Crystal record: Ca2MgHgAs4 (I-4m2)

This crystal was built from Ba2MgZnAs4 (I-4m2) by replacing Zn by Hg, then replacing Ba by Ca.

r2SCAN: meta-GGA DFT (VASP), gave the structure
HSE06: hybrid DFT (VASP), at the r2SCAN geometry
PBEsol: plane-wave DFT (VASP), relaxed for itself

Computing times, on virtual CPUs of a shared Intel Xeon server
Method | k-points | One run
r2SCAN (VASP) | 9×9×9 | 3.2 min on 4 CPUs
PBEsol (VASP) | 9×9×9 | 2.2 min on 2 CPUs
mBEEF (VASP) | 9×9×9 | 5.6 min on 2 CPUs
HSE06 (VASP) | 8×8×8 | 53 min on 16 CPUs
One run is the wall time to compute the 8-atom cell from scratch, at fixed geometry with those k-points, plus any analysis of its bands, orbitals and charges, which differs between methods. HSE06 (VASP) takes its exact exchange from every second k-point along each axis.

A machine-learned potential finds that this structure, once disturbed, distorts and gains at least 26 meV per atom. HSE06 tends to make a metal's bands too wide and its moments too large, so a GGA is often nearer to measurement. The density of states is a broadened average over interpolated bands, and can be 20% or more from the value at the Fermi level itself.

The crystal is tetragonal (I-4m2). Its primitive cell in JSON:
{"lattice_angstrom": [[0.0, -4.0858, 0.0], [-4.0858, 0.0, 0.0], [2.0429, -2.0429, -10.8811]], "species": ["Mg", "Hg", "As", "As", "As", "As", "Ca", "Ca"], "fractional": [[0.25, 0.25, 0.5], [0.75, 0.75, 0.5], [0.3336, 0.6664, 0.3328], [0.6664, 0.3336, 0.6672], [0.5006, 0.9994, 0.9988], [0.9994, 0.5006, 0.0012], [0.1058, 0.8942, 0.7883], [0.8942, 0.1058, 0.2117]]}

At 0 K, the machine-learned potential PET-MAD-S 1.6 finds it unstable, with imaginary vibration at the zone centre (down to 196i cm⁻¹).

Formation energy (eV/atom): r2SCAN gives −0.739, PBEsol gives −0.656
Volume per atom (Å³): r2SCAN gives 22.71, PBEsol gives 21.85
Density of states at E_F (states/eV per atom): r2SCAN gives 0.15, HSE06 gives 0.07, PBEsol gives 0.16

It has no band gap in r2SCAN, and the states at the Fermi level are mainly As p. It has none in HSE06 either.